Crystal record: KBiRu2O6 (Imm2)

The starting structure is that of SrRuO3 (Imma), with Sr replaced by equal parts of K and Bi in one ordered arrangement.

How was it computed?
r2SCAN: meta-GGA DFT (VASP), gave the structure
PBEsol: plane-wave DFT (VASP), relaxed for itself
SevenNet-l3i5: machine-learned potential, relaxed for itself

Computing times, on virtual CPUs of a shared Intel Xeon server
Method | k-points | One run
r2SCAN (VASP) | 7×7×7 | not given
r2SCAN (GPAW) | 7×7×7 | 9.2 min on 8 CPUs
PBEsol (VASP) | 7×7×7 | not given
rSCAN (VASP) | 7×7×7 | not given
HSE06 (VASP) | 4×4×4 | not given
SevenNet-l3i5 | n/a | under 1 s on 1 CPU
One run is the wall time to compute the 10-atom cell from scratch, at fixed geometry with those k-points, plus any analysis of its bands, orbitals and charges, which differs between methods.

r2SCAN tends to overstate a metal's moments. The density of states is a broadened average over interpolated bands, and can be 20% or more from the value at the Fermi level itself. Bulk KBiRu2O6 was computed with parallel spins. At its relaxed geometry under PBEsol, one antiparallel start ends about 50 meV per magnetic atom higher, and no other order was tried. That test may not hold for r2SCAN, which finds much larger moments.

Where are the atoms?
The crystal is orthorhombic (Imm2). Its primitive cell in fractional coordinates:
a, b, c = 5.534, 5.534, 5.534 Å; α, β, γ = 119.55°, 91.42°, 118.82°
O 0.0631 0 0.53
O 0.5566 0.5566 0
O 0.47 0.533 0.47
O 0.0631 0.533 0.063
O 0.9156 0.4156 0.5
O 0.47 0 0.937
K 0.9978 0.9978 0
Ru 0.249 0.4985 0.7505
Ru 0.748 0.4985 0.2495
Bi 0.4668 0.9668 0.5

What does the calculation predict?
Method | Formation energy (eV/atom) | Spin moment per atom (μB) | Volume per atom (Å³) | Density of states at E_F (states/eV per atom)
r2SCAN | −1.276 | 0.40 | 12.13 | 0.29
PBEsol | n/a | 0.28 | n/a | 0.60
SevenNet-l3i5 | −1.068 | n/a | 12.54 | n/a

It has no band gap in r2SCAN, and the states at the Fermi level are mainly Ru d.

What is known of its stability?
At 0 K, SevenNet-l3i5 finds almost no stiffness against one strain.